Relaxed structures: Hg3SSe2

A uniaxial stress strained Hg3SSe2 along [11-20]. Positive strain is tensile. The atoms and the rest of the lattice relaxed, so that the only stress is the imposed one.

Hg3SSe2 (P3m1), relaxed in PBE0 (our DFT code):
{"group": "P3m1", "cell": {"a": 4.306, "c": 21.083}, "sites": [["Hg", "1a", 0, 0, 0.1626], ["Hg", "1a", 0, 0, 0.504], ["Hg", "1a", 0, 0, 0.8329], ["Hg", "1c", "2/3", "1/3", "1/3"], ["Hg", "1c", "2/3", "1/3", 0.6747], ["Hg", "1c", "2/3", "1/3", 0.9915], ["S", "1a", 0, 0, 0.9554], ["S", "1c", "2/3", "1/3", 0.7973], ["Se", "1a", 0, 0, 0.2895], ["Se", "1a", 0, 0, 0.6313], ["Se", "1c", "2/3", "1/3", 0.1187], ["Se", "1c", "2/3", "1/3", 0.4604]]}

Hg3SSe2 (P3m1), -0.8% uniaxial strain along [11-20], relaxed in r2SCAN (our DFT code):
{"group": "Cm", "cell": {"a": 7.5, "b": 4.276, "c": 21.202, "beta": 90.0}, "sites": [["Hg", "2a", 0.3334, 0, 0.676], ["Hg", "2a", 0.3339, 0, 0.3338], ["Hg", "2a", 0.3343, 0, 0.991], ["Hg", "2a", 0.4991, 0.5, 0.1626], ["Hg", "2a", 0.4995, 0.5, 0.505], ["Hg", "2a", 0.4998, 0.5, 0.8333], ["S", "2a", 0.0026, 0, 0.9552], ["S", "2a", 0.3313, 0, 0.7972], ["Se", "2a", 0.0021, 0, 0.6309], ["Se", "2a", 0.0025, 0, 0.2889], ["Se", "2a", 0.3306, 0, 0.118], ["Se", "2a", 0.3308, 0, 0.4599]]}

Hg3SSe2 (P3m1), -0.8% uniaxial strain along [11-20], relaxed in PBEsol (our DFT code):
{"group": "Cm", "cell": {"a": 7.437, "b": 4.24, "c": 21.016, "beta": 90.0}, "sites": [["Hg", "2a", 0.3333, 0, 0.6762], ["Hg", "2a", 0.3336, 0, 0.3338], ["Hg", "2a", 0.334, 0, 0.9907], ["Hg", "2a", 0.4995, 0.5, 0.1626], ["Hg", "2a", 0.4998, 0.5, 0.8332], ["Hg", "2a", 0.4998, 0.5, 0.505], ["S", "2a", 0.0024, 0, 0.9552], ["S", "2a", 0.3313, 0, 0.7973], ["Se", "2a", 0.002, 0, 0.631], ["Se", "2a", 0.0023, 0, 0.2889], ["Se", "2a", 0.3309, 0, 0.1179], ["Se", "2a", 0.3311, 0, 0.46]]}

Hg3SSe2 (P3m1), -0.8% uniaxial strain along [11-20], relaxed in PBE0 (our DFT code):
{"group": "Cm", "cell": {"a": 7.479, "b": 4.271, "c": 21.126, "beta": 90.01}, "sites": [["Hg", "2a", 0.3331, 0, 0.3335], ["Hg", "2a", 0.3334, 0, 0.6749], ["Hg", "2a", 0.334, 0, 0.9917], ["Hg", "2a", 0.4998, 0.5, 0.1628], ["Hg", "2a", 0.4998, 0.5, 0.833], ["Hg", "2a", 0.4999, 0.5, 0.5042], ["S", "2a", 0.0021, 0, 0.9553], ["S", "2a", 0.3318, 0, 0.7971], ["Se", "2a", 0.0015, 0, 0.2893], ["Se", "2a", 0.0016, 0, 0.6311], ["Se", "2a", 0.3314, 0, 0.1185], ["Se", "2a", 0.3315, 0, 0.4602]]}

Hg3SSe2 (P3m1), -0.8% uniaxial strain along [11-20], relaxed in LDA (CP2K):
{"group": "Cm", "cell": {"a": 7.374, "b": 4.203, "c": 20.868, "beta": 90.0}, "sites": [["Hg", "2a", 0.3334, 0, 0.6762], ["Hg", "2a", 0.3338, 0, 0.3339], ["Hg", "2a", 0.3343, 0, 0.991], ["Hg", "2a", 0.4992, 0.5, 0.1627], ["Hg", "2a", 0.4995, 0.5, 0.5051], ["Hg", "2a", 0.4998, 0.5, 0.8333], ["S", "2a", 0.0027, 0, 0.9552], ["S", "2a", 0.3313, 0, 0.7973], ["Se", "2a", 0.0022, 0, 0.6309], ["Se", "2a", 0.0025, 0, 0.2887], ["Se", "2a", 0.3306, 0, 0.1177], ["Se", "2a", 0.3308, 0, 0.4598]]}

Hg3SSe2 (P3m1), -1.6% uniaxial strain along [11-20], relaxed in r2SCAN (our DFT code):
{"group": "Cm", "cell": {"a": 7.531, "b": 4.241, "c": 21.237, "beta": 90.0}, "sites": [["Hg", "2a", 0.3335, 0, 0.6761], ["Hg", "2a", 0.3342, 0, 0.334], ["Hg", "2a", 0.335, 0, 0.9912], ["Hg", "2a", 0.4985, 0.5, 0.1628], ["Hg", "2a", 0.4991, 0.5, 0.5051], ["Hg", "2a", 0.4998, 0.5, 0.8334], ["S", "2a", 0.005, 0, 0.955], ["S", "2a", 0.3296, 0, 0.797], ["Se", "2a", 0.0042, 0, 0.6307], ["Se", "2a", 0.0047, 0, 0.2887], ["Se", "2a", 0.3281, 0, 0.1178], ["Se", "2a", 0.3285, 0, 0.4597]]}

Hg3SSe2 (P3m1), -1.6% uniaxial strain along [11-20], relaxed in PBEsol (our DFT code):
{"group": "Cm", "cell": {"a": 7.467, "b": 4.206, "c": 21.052, "beta": 90.0}, "sites": [["Hg", "2a", 0.3333, 0, 0.6763], ["Hg", "2a", 0.334, 0, 0.334], ["Hg", "2a", 0.3348, 0, 0.9909], ["Hg", "2a", 0.4988, 0.5, 0.1627], ["Hg", "2a", 0.4994, 0.5, 0.5052], ["Hg", "2a", 0.4997, 0.5, 0.8333], ["S", "2a", 0.0048, 0, 0.955], ["S", "2a", 0.3296, 0, 0.7972], ["Se", "2a", 0.004, 0, 0.6309], ["Se", "2a", 0.0045, 0, 0.2887], ["Se", "2a", 0.3284, 0, 0.1177], ["Se", "2a", 0.3288, 0, 0.4598]]}

Hg3SSe2 (P3m1), -1.6% uniaxial strain along [11-20], relaxed in PBE0 (our DFT code):
{"group": "Cm", "cell": {"a": 7.505, "b": 4.236, "c": 21.165, "beta": 90.01}, "sites": [["Hg", "2a", 0.0002, 0, 0.163], ["Hg", "2a", 0.0004, 0, 0.5044], ["Hg", "2a", 0.3327, 0, 0.3337], ["Hg", "2a", 0.3331, 0, 0.6751], ["Hg", "2a", 0.334, 0, 0.9919], ["Hg", "2a", 0.4997, 0.5, 0.8332], ["S", "2a", 0.0038, 0, 0.9551], ["S", "2a", 0.3301, 0, 0.7969], ["Se", "2a", 0.003, 0, 0.2891], ["Se", "2a", 0.0031, 0, 0.6309], ["Se", "2a", 0.3298, 0, 0.1183], ["Se", "2a", 0.3301, 0, 0.4601]]}

Hg3SSe2 (P3m1), -1.6% uniaxial strain along [11-20], relaxed in LDA (CP2K):
{"group": "Cm", "cell": {"a": 7.405, "b": 4.17, "c": 20.903, "beta": 90.0}, "sites": [["Hg", "2a", 0.3335, 0, 0.6763], ["Hg", "2a", 0.3341, 0, 0.3341], ["Hg", "2a", 0.335, 0, 0.9911], ["Hg", "2a", 0.4986, 0.5, 0.1629], ["Hg", "2a", 0.4991, 0.5, 0.5053], ["Hg", "2a", 0.4998, 0.5, 0.8334], ["S", "2a", 0.0051, 0, 0.955], ["S", "2a", 0.3295, 0, 0.7971], ["Se", "2a", 0.0042, 0, 0.6307], ["Se", "2a", 0.0046, 0, 0.2886], ["Se", "2a", 0.3281, 0, 0.1176], ["Se", "2a", 0.3285, 0, 0.4597]]}

Hg3SSe2 (P3m1), -2.4% uniaxial strain along [11-20], relaxed in r2SCAN (our DFT code):
{"group": "Cm", "cell": {"a": 7.561, "b": 4.207, "c": 21.273, "beta": 90.0}, "sites": [["Hg", "2a", 0.3333, 0, 0.6763], ["Hg", "2a", 0.3343, 0, 0.3342], ["Hg", "2a", 0.3353, 0, 0.9913], ["Hg", "2a", 0.4983, 0.5, 0.163], ["Hg", "2a", 0.499, 0.5, 0.5053], ["Hg", "2a", 0.4998, 0.5, 0.8336], ["S", "2a", 0.007, 0, 0.9548], ["S", "2a", 0.3278, 0, 0.7968], ["Se", "2a", 0.0059, 0, 0.6306], ["Se", "2a", 0.0066, 0, 0.2886], ["Se", "2a", 0.326, 0, 0.1177], ["Se", "2a", 0.3265, 0, 0.4596]]}

Hg3SSe2 (P3m1), -2.4% uniaxial strain along [11-20], relaxed in PBEsol (our DFT code):
{"group": "Cm", "cell": {"a": 7.495, "b": 4.172, "c": 21.092, "beta": 90.0}, "sites": [["Hg", "2a", 0.3331, 0, 0.6765], ["Hg", "2a", 0.3338, 0, 0.3342], ["Hg", "2a", 0.3348, 0, 0.9911], ["Hg", "2a", 0.499, 0.5, 0.1629], ["Hg", "2a", 0.4996, 0.5, 0.5054], ["Hg", "2a", 0.4997, 0.5, 0.8335], ["S", "2a", 0.0066, 0, 0.9548], ["S", "2a", 0.3278, 0, 0.797], ["Se", "2a", 0.0056, 0, 0.6307], ["Se", "2a", 0.0062, 0, 0.2885], ["Se", "2a", 0.3267, 0, 0.1175], ["Se", "2a", 0.3271, 0, 0.4596]]}

Hg3SSe2 (P3m1), -2.4% uniaxial strain along [11-20], relaxed in GAM (VASP):
{"group": "Cm", "cell": {"a": 7.793, "b": 4.342, "c": 21.994, "beta": 90.01}, "sites": [["Hg", "2a", 0.3335, 0, 0.677], ["Hg", "2a", 0.3339, 0, 0.334], ["Hg", "2a", 0.3364, 0, 0.9908], ["Hg", "2a", 0.4984, 0.5, 0.8341], ["Hg", "2a", 0.4985, 0.5, 0.1621], ["Hg", "2a", 0.4993, 0.5, 0.5059], ["S", "2a", 0.0061, 0, 0.9542], ["S", "2a", 0.3285, 0, 0.7969], ["Se", "2a", 0.0052, 0, 0.6314], ["Se", "2a", 0.0054, 0, 0.2883], ["Se", "2a", 0.3271, 0, 0.117], ["Se", "2a", 0.3277, 0, 0.46]]}

Hg3SSe2 (P3m1), -2.4% uniaxial strain along [11-20], relaxed in PBE0 (our DFT code):
{"group": "Cm", "cell": {"a": 7.534, "b": 4.202, "c": 21.197, "beta": 90.01}, "sites": [["Hg", "2a", 0.0004, 0, 0.5046], ["Hg", "2a", 0.3325, 0, 0.3339], ["Hg", "2a", 0.3328, 0, 0.6753], ["Hg", "2a", 0.3348, 0, 0.992], ["Hg", "2a", 0.4998, 0.5, 0.1632], ["Hg", "2a", 0.4999, 0.5, 0.8333], ["S", "2a", 0.006, 0, 0.955], ["S", "2a", 0.3287, 0, 0.7968], ["Se", "2a", 0.0047, 0, 0.289], ["Se", "2a", 0.0047, 0, 0.6308], ["Se", "2a", 0.3276, 0, 0.1181], ["Se", "2a", 0.3282, 0, 0.4599]]}

Hg3SSe2 (P3m1), -2.4% uniaxial strain along [11-20], relaxed in LDA (CP2K):
{"group": "Cm", "cell": {"a": 7.435, "b": 4.136, "c": 20.938, "beta": 90.0}, "sites": [["Hg", "2a", 0.3333, 0, 0.6765], ["Hg", "2a", 0.3341, 0, 0.3343], ["Hg", "2a", 0.3354, 0, 0.9913], ["Hg", "2a", 0.4984, 0.5, 0.163], ["Hg", "2a", 0.499, 0.5, 0.5054], ["Hg", "2a", 0.4998, 0.5, 0.8336], ["S", "2a", 0.0072, 0, 0.9549], ["S", "2a", 0.3278, 0, 0.7969], ["Se", "2a", 0.006, 0, 0.6305], ["Se", "2a", 0.0065, 0, 0.2884], ["Se", "2a", 0.326, 0, 0.1174], ["Se", "2a", 0.3265, 0, 0.4595]]}

Hg3SSe2 (P3m1), -2.4% uniaxial strain along [11-20], other dimensions held, relaxed in r2SCAN (our DFT code):
{"group": "Cm", "cell": {"a": 7.465, "b": 4.207, "c": 21.17, "beta": 90.0}, "sites": [["Hg", "2a", 0.3338, 0, 0.3235], ["Hg", "2a", 0.3349, 0, 0.6657], ["Hg", "2a", 0.3353, 0, 0.0087], ["Hg", "2a", 0.4978, 0.5, 0.8369], ["Hg", "2a", 0.4985, 0.5, 0.4945], ["Hg", "2a", 0.4997, 0.5, 0.1664], ["S", "2a", 0.0053, 0, 0.0452], ["S", "2a", 0.3295, 0, 0.2031], ["Se", "2a", 0.0045, 0, 0.3695], ["Se", "2a", 0.0053, 0, 0.7116], ["Se", "2a", 0.3275, 0, 0.8826], ["Se", "2a", 0.328, 0, 0.5406]]}

Hg3SSe2 (P3m1), -2.4% uniaxial strain along [11-20], other dimensions held, relaxed in PBEsol (our DFT code):
{"group": "Cm", "cell": {"a": 7.403, "b": 4.172, "c": 20.985, "beta": 90.0}, "sites": [["Hg", "2a", 0.3335, 0, 0.3233], ["Hg", "2a", 0.3344, 0, 0.6657], ["Hg", "2a", 0.3349, 0, 0.009], ["Hg", "2a", 0.4985, 0.5, 0.837], ["Hg", "2a", 0.4991, 0.5, 0.4945], ["Hg", "2a", 0.4998, 0.5, 0.1665], ["S", "2a", 0.005, 0, 0.0452], ["S", "2a", 0.3294, 0, 0.2029], ["Se", "2a", 0.0042, 0, 0.3694], ["Se", "2a", 0.0049, 0, 0.7116], ["Se", "2a", 0.328, 0, 0.8827], ["Se", "2a", 0.3285, 0, 0.5405]]}

Hg3SSe2 (P3m1), -2.4% uniaxial strain along [11-20], other dimensions held, relaxed in PBE0 (our DFT code):
{"group": "Cm", "cell": {"a": 7.457, "b": 4.202, "c": 21.085, "beta": 90.0}, "sites": [["Hg", "2a", 0.0001, 0, 0.1667], ["Hg", "2a", 0.0002, 0, 0.8368], ["Hg", "2a", 0.0005, 0, 0.4953], ["Hg", "2a", 0.3325, 0, 0.6661], ["Hg", "2a", 0.3328, 0, 0.3246], ["Hg", "2a", 0.3339, 0, 0.0081], ["S", "2a", 0.0042, 0, 0.045], ["S", "2a", 0.33, 0, 0.2031], ["Se", "2a", 0.0032, 0, 0.7111], ["Se", "2a", 0.0034, 0, 0.3692], ["Se", "2a", 0.3294, 0, 0.882], ["Se", "2a", 0.3298, 0, 0.5402]]}

Hg3SSe2 (P3m1), -2.4% uniaxial strain along [11-20], other dimensions held, relaxed in LDA (CP2K):
{"group": "Cm", "cell": {"a": 7.339, "b": 4.136, "c": 20.838, "beta": 90.0}, "sites": [["Hg", "2a", 0.334, 0, 0.3233], ["Hg", "2a", 0.3349, 0, 0.6656], ["Hg", "2a", 0.3355, 0, 0.0088], ["Hg", "2a", 0.4977, 0.5, 0.8369], ["Hg", "2a", 0.4983, 0.5, 0.4944], ["Hg", "2a", 0.4996, 0.5, 0.1664], ["S", "2a", 0.0056, 0, 0.0452], ["S", "2a", 0.3293, 0, 0.203], ["Se", "2a", 0.0046, 0, 0.3695], ["Se", "2a", 0.0053, 0, 0.7118], ["Se", "2a", 0.3273, 0, 0.8829], ["Se", "2a", 0.3278, 0, 0.5406]]}
